Relaxed structures: NbV4Mn5

Films of NbV4Mn5 with (101) faces were cut to different thicknesses. Each has the bulk's composition, and bare surfaces. Indices refer to the conventional cell of the ordered crystal (P4/mmm). On the cubic axes of the simpler crystal in which V and Nb aren't told apart, (101) is of the type {510}. The in-plane lattice was held at the bulk's, and all atoms relaxed.

NbV4Mn5 (P4/mmm), relaxed in PBEsol:
{"group": "P4/mmm", "cell": {"a": 2.873, "c": 14.44}, "sites": [["Mn", "1d", 0.5, 0.5, 0.5], ["Mn", "2h", 0.5, 0.5, 0.1107], ["Mn", "2h", 0.5, 0.5, 0.3048], ["Nb", "1a", 0, 0, 0], ["V", "2g", 0, 0, 0.2067], ["V", "2g", 0, 0, 0.4023]]}

The (101) surface of NbV4Mn5 (P4/mmm), 5.6 Å film, relaxed in r2SCAN:
20
Lattice="14.8042 0 0 0 2.893 0 0 0 18.0854" pbc="T T F"
V 8.325 0 6.73
Mn 1.24 1.447 6.658
Mn 4.085 1.447 7.217
V 11.221 0 7.327
Nb 14.265 0 7.467
Mn 6.97 1.447 7.666
V 2.371 0 8.054
Mn 9.658 1.447 8.213
V 5.15 0 8.568
Mn 12.43 1.447 8.742
Mn 0.683 1.447 9.343
V 7.963 0 9.517
Mn 3.455 1.447 9.872
V 10.742 0 10.031
Mn 6.142 1.447 10.42
Nb 13.651 0 10.619
V 1.892 0 10.759
Mn 9.027 1.447 10.868
V 4.787 0 11.355
Mn 11.872 1.447 11.427

The (101) surface of NbV4Mn5 (P4/mmm), 5.6 Å film, relaxed in PBEsol:
20
Lattice="14.7227 0 0 0 2.8735 0 0 0 18.0854" pbc="T T F"
V 8.284 0 6.731
Mn 1.236 1.437 6.702
Mn 4.082 1.437 7.236
V 11.152 0 7.323
Nb 14.161 0 7.487
Mn 6.931 1.437 7.657
V 2.359 0 8.069
Mn 9.604 1.437 8.221
V 5.128 0 8.584
Mn 12.366 1.437 8.739
Mn 0.674 1.437 9.346
V 7.913 0 9.502
Mn 3.436 1.437 9.865
V 10.681 0 10.016
Mn 6.109 1.437 10.429
Nb 13.602 0 10.598
V 1.889 0 10.763
Mn 8.958 1.437 10.849
V 4.756 0 11.355
Mn 11.804 1.437 11.383

The (101) surface of NbV4Mn5 (P4/mmm), 8.5 Å film, relaxed in r2SCAN:
30
Lattice="14.8042 0 0 0 2.893 0 0 0 20.9035" pbc="T T F"
V 8.313 0 6.681
Mn 1.313 1.447 6.651
V 11.224 0 7.272
Mn 4.12 1.447 7.281
Nb 14.312 0 7.376
Mn 6.96 1.447 7.666
V 2.374 0 8.13
Mn 9.641 1.447 8.214
V 5.147 0 8.673
Mn 12.405 1.447 8.677
Mn 0.657 1.447 9.295
V 7.941 0 9.422
Mn 3.457 1.447 9.914
V 10.754 0 9.974
Nb 13.676 0 10.452
Mn 6.274 1.447 10.452
V 1.795 0 10.93
Mn 9.092 1.447 10.99
V 4.607 0 11.481
Mn 11.891 1.447 11.608
V 7.401 0 12.23
Mn 0.143 1.447 12.226
Mn 2.908 1.447 12.69
V 10.174 0 12.774
Mn 5.588 1.447 13.237
Nb 13.041 0 13.528
V 1.324 0 13.631
Mn 8.428 1.447 13.622
V 4.235 0 14.223
Mn 11.236 1.447 14.253

The (101) surface of NbV4Mn5 (P4/mmm), 8.5 Å film, relaxed in PBEsol:
30
Lattice="14.7227 0 0 0 2.8735 0 0 0 20.9035" pbc="T T F"
V 8.274 0 6.704
Mn 1.315 1.437 6.704
V 11.166 0 7.272
Mn 4.104 1.437 7.304
Nb 14.204 0 7.403
Mn 6.914 1.437 7.667
V 2.355 0 8.156
Mn 9.585 1.437 8.23
V 5.126 0 8.692
Mn 12.341 1.437 8.681
Mn 0.654 1.437 9.304
V 7.903 0 9.423
Mn 3.442 1.437 9.912
V 10.696 0 9.971
Nb 13.601 0 10.452
Mn 6.24 1.437 10.452
V 1.783 0 10.933
Mn 9.038 1.437 10.991
V 4.576 0 11.481
Mn 11.826 1.437 11.599
V 7.353 0 12.212
Mn 0.139 1.437 12.223
V 10.124 0 12.747
Mn 2.894 1.437 12.674
Mn 5.565 1.437 13.236
Nb 12.998 0 13.5
V 1.313 0 13.631
Mn 8.375 1.437 13.6
V 4.205 0 14.2
Mn 11.165 1.437 14.199

The (101) surface of NbV4Mn5 (P4/mmm), 11.3 Å film, relaxed in r2SCAN:
40
Lattice="14.8042 0 0 0 2.893 0 0 0 23.7215" pbc="T T F"
Mn 1.348 1.447 6.635
V 8.29 0 6.674
V 11.211 0 7.239
Nb 14.349 0 7.324
Mn 4.148 1.447 7.305
Mn 6.948 1.447 7.674
V 2.394 0 8.151
Mn 9.624 1.447 8.21
Mn 12.393 1.447 8.619
V 5.139 0 8.724
Mn 0.675 1.447 9.267
V 7.939 0 9.41
V 10.75 0 9.943
Mn 3.462 1.447 9.94
Nb 13.688 0 10.36
Mn 6.287 1.447 10.483
V 1.79 0 10.973
Mn 9.091 1.447 11.022
V 4.598 0 11.541
Mn 11.876 1.447 11.569
V 7.386 0 12.18
Mn 0.109 1.447 12.153
V 10.195 0 12.748
Mn 2.894 1.447 12.7
Mn 5.698 1.447 13.238
Nb 13.101 0 13.362
V 1.234 0 13.779
Mn 8.522 1.447 13.781
V 4.046 0 14.311
Mn 11.31 1.447 14.454
V 6.845 0 14.997
Mn 14.396 1.447 15.103
Mn 2.36 1.447 15.511
V 9.59 0 15.57
Mn 5.036 1.447 16.048
Nb 12.439 0 16.398
Mn 7.837 1.447 16.416
V 0.773 0 16.482
V 3.694 0 17.048
Mn 10.637 1.447 17.086

The (101) surface of NbV4Mn5 (P4/mmm), 11.3 Å film, relaxed in PBEsol:
40
Lattice="14.7227 0 0 0 2.8735 0 0 0 23.7215" pbc="T T F"
V 8.25 0 6.703
Mn 1.344 1.437 6.699
V 11.148 0 7.252
Mn 4.124 1.437 7.338
Nb 14.243 0 7.357
Mn 6.9 1.437 7.684
V 2.372 0 8.184
Mn 9.569 1.437 8.237
Mn 12.326 1.437 8.628
V 5.12 0 8.748
Mn 0.671 1.437 9.288
V 7.901 0 9.424
Mn 3.448 1.437 9.948
V 10.692 0 9.952
Nb 13.609 0 10.368
Mn 6.247 1.437 10.486
V 1.778 0 10.983
Mn 9.038 1.437 11.029
V 4.572 0 11.544
Mn 11.808 1.437 11.57
V 7.346 0 12.178
Mn 0.111 1.437 12.152
V 10.14 0 12.738
Mn 2.881 1.437 12.692
Mn 5.671 1.437 13.235
Nb 13.032 0 13.353
V 1.227 0 13.769
Mn 8.471 1.437 13.773
V 4.018 0 14.298
Mn 11.247 1.437 14.434
V 6.799 0 14.974
Mn 14.315 1.437 15.094
V 9.546 0 15.537
Mn 2.35 1.437 15.485
Mn 5.018 1.437 16.037
Nb 12.398 0 16.365
Mn 7.795 1.437 16.383
V 0.771 0 16.47
V 3.668 0 17.019
Mn 10.574 1.437 17.023
